Computed properties of Cs2RbKH4 (Cmmm)

This crystal was built from Rb3KH4 (Cmmm) by replacing 66.7% of the Rb by Cs in an ordered pattern.

Method
The geometry is from r2SCAN (our DFT code, 500 eV cutoff) under symmetry constraints. Values from the hybrid HSE06 (VASP), PBEsol (our DFT code) and the machine-learned potential PET-OMat-S follow a separate relaxation.

Computing times, on virtual CPUs of a shared AMD EPYC server
Method | k-points | One run
r2SCAN (our DFT code) | 4×4×6 | 36 s on 1 CPU
PBEsol (our DFT code) | 4×4×6 | 18 s on 1 CPU
OFR2 (VASP) | 4×4×6 | not given
r2SCAN+D3(BJ) (VASP) | 4×4×6 | not given
HSE06 (VASP) | 2×2×4 | not given
PET-OMat-S | n/a | under 1 s on 1 CPU
One run is the wall time to compute the 8-atom cell from scratch, at fixed geometry with those k-points, plus any analysis of its bands, orbitals and charges, which differs between methods. Semilocal runs correct the energies, forces and stresses of HSE06 (VASP) for a coarse k-mesh, and a single run's time leaves them out.

The HSE06 k-mesh is coarse, which can put its gap about 0.05 eV off.

Properties
Band gap (eV): r2SCAN gives 2.43, HSE06 gives 3.05, PBEsol gives 1.83
Formation energy (eV/atom): r2SCAN gives −0.243, HSE06 gives −0.169, PBEsol gives −0.180, PET-OMat-S gives −0.168
Volume per atom (Å³): r2SCAN gives 29.15, HSE06 gives 29.38, PBEsol gives 27.82, PET-OMat-S gives 29.77
Mean static permittivity: r2SCAN gives 12.6, PBEsol gives 14.3
Bulk modulus (GPa): HSE06 gives 11, PBEsol gives 11, PET-OMat-S gives 11
Long-wavelength refractive index: r2SCAN gives 1.66, PBEsol gives 1.76

In r2SCAN the gap is direct; the valence edge is mainly H s; the conduction edge is mainly Rb s and K s.

Stability
At 0 K, r2SCAN finds no imaginary vibration at the zone centre. Its r2SCAN energy of mixing from Rb3KH4 and Cs3KH4 in the Cmmm structure is +14 meV/atom.

Structure
The crystal is orthorhombic (Cmmm). Its primitive cell in extended XYZ format, in Å:
8
Lattice="4.3485 -6.172 0 4.3485 6.172 0 0 0 4.3448" pbc="T T T"
H 2.233 0 2.172
H 6.464 0 2.172
H 4.348 -3.022 0
H 4.348 3.022 0
K 4.348 0 0
Rb 0 0 0
Cs 2.174 3.086 2.172
Cs 2.174 -3.086 2.172

Cs has 6 H at 3.07 to 3.09 Å; Rb has 6 H at 3.12 to 3.15 Å; K has 6 H at 3.02 to 3.03 Å.